Sc2GaSi2 (P4/mbm)

This crystal was modelled from Y2GaSi2 (P4/mbm) by replacing Y by Sc.

How was it computed?
r2SCAN: meta-GGA DFT, gave the structure
HSE06: hybrid DFT, relaxed for itself
PBEsol: plane-wave DFT, relaxed for itself
PET-OMat-S: machine-learned potential, relaxed for itself

Computing times, on virtual CPUs of a shared AMD EPYC server
Method | k-points | One run
r2SCAN | 5×5×7 | 22 s on 1 CPU
PBEsol | 5×5×7 | 15 s on 1 CPU
r2SCAN+SOC | 5×5×7 | 63 s on 1 CPU
HSE06 | 5×5×7 | 40 s on 4 CPUs
HISS | 5×5×7 | 40 s on 4 CPUs
PET-OMat-S | n/a | under 1 s on 1 CPU
One run is the wall time to compute the 10-atom cell from scratch, at fixed geometry with those k-points, plus any analysis of its bands, orbitals and charges, which differs between methods.

The resistivity is only the part that phonons cause in a perfect, ordered crystal, by the Boltzmann equation with harmonic phonons and no thermal expansion. In tests, half of 74 compounds measured 1.1 to 2 times r2SCAN's value, or 1.2 to 2.1 times PBEsol's, in part from their defects. A quarter measured more, carbides often several times as much, and a few about a third less than was computed. The mean over directions is the inverse of the mean conductivity, and is near a polycrystal's value. HSE06 tends to make a metal's bands too wide and its moments too large, so a GGA is often nearer to measurement. The density of states is a broadened average over interpolated bands, and can be 20% or more from the value at the Fermi level itself.

What does the calculation predict?
Property | r2SCAN | HSE06 | PBEsol | PET-OMat-S
Formation energy (eV/atom) | −0.698 | −0.710 | −0.734 | −0.652
Volume per atom (Å³) | 17.31 | 17.28 | 16.91 | 17.61
Resistivity from phonons at 300 K (mean over directions), in μΩ cm | 26.3 | n/a | 26.2 | n/a
Bulk modulus (GPa) | n/a | 102 | 102 | 89
Density of states at E_F (states/eV per atom) | 0.31 | 0.26 | 0.34 | n/a
Shear modulus (GPa) | n/a | 71 | 68 | 32
Debye temperature from elasticity (K) | n/a | 526 | 515 | 358

It has no band gap in r2SCAN. It has none in HSE06 or HISS either.

What is known of its stability?
At 0 K, r2SCAN finds no imaginary vibration in a supercell of 120 atoms.

Where are the atoms?
The crystal is tetragonal, P4/mbm (No. 127), with a = 6.582 Å, c = 3.994 Å. Its sites are Si 4h (0.125, 0.375, 1/2); Ga 2b (0, 0, 1/2); Sc 4g (0.323, 0.177, 0).